Tetragonal Sr2AgGa from first principles

This crystal was built from Sr2AgZn (P4/mmm) by replacing Zn by Ga.

How was it computed?
r2SCAN: meta-GGA DFT (our DFT code), gave the structure
PBEsol: plane-wave DFT (our DFT code), relaxed for itself

Computing times, on virtual CPUs of a shared AMD EPYC server
Method | k-points | One run
r2SCAN (our DFT code) | 10×10×5 | 36 s on 1 CPU
PBEsol (our DFT code) | 10×10×5 | 22 s on 1 CPU
MS2 (VASP) | 10×10×5 | not given
HSE06 (our DFT code) | 8×8×4 | 67 s on 2 CPUs
One run is the wall time to compute the 4-atom cell from scratch, at fixed geometry with those k-points, plus any analysis of its bands, orbitals and charges, which differs between methods.

The plasma energy is the unscreened one, from the bands' slopes on the Fermi surface, which was sampled on a fine grid of its own, and not on the k-mesh. It is not the plasmon's energy, which is shifted by transitions between bands. Among metals that have been measured, Drude fits to optical data mostly come within 10% of such values for simple and noble metals. They are up to about 40% lower for transition metals and their compounds, and lower still for strongly correlated ones. The mean over directions is a root mean square. The product ρλ of resistivity and mean free path follows from the Fermi surface alone, which was sampled on a fine grid of its own, and not on the k-mesh. It assumes one mean free path λ for all electrons, and gives neither ρ nor λ by itself. The smaller it is, the less resistivity a thin film's or wire's surfaces add. As a guide to real films it is rough: among metals that have been measured, fits to resistivity against thickness match it for some, and are larger for most, at times tenfold. The mean over directions is a harmonic one.

Where are the atoms?
Tetragonal, P4/mmm (No. 123), with a = 3.816 Å, c = 8.092 Å
Ga 1d (1/2, 1/2, 1/2)
Sr 2g (0, 0, 0.252)
Ag 1c (1/2, 1/2, 0)

What is known of its stability?
At 0 K, PBEsol finds no imaginary vibration at the zone centre, though the machine-learned potential MACE-MPA-0 finds it unstable, with imaginary vibration in a supercell of 16 atoms (down to 33i cm⁻¹).

What does the calculation predict?
Property | Method and value
Formation energy (eV/atom) | r2SCAN gives −0.309, PBEsol gives −0.286
Volume per atom (Å³) | r2SCAN gives 29.45, PBEsol gives 28.20
Drude plasma energy (mean over directions), in eV | r2SCAN gives 4.42, PBEsol gives 4.36
Resistivity times mean free path, ρλ (mean over directions), in 10⁻¹⁶ Ω m² | r2SCAN gives 14.8, PBEsol gives 15.1

It has no band gap in r2SCAN. It has none in HSE06 either.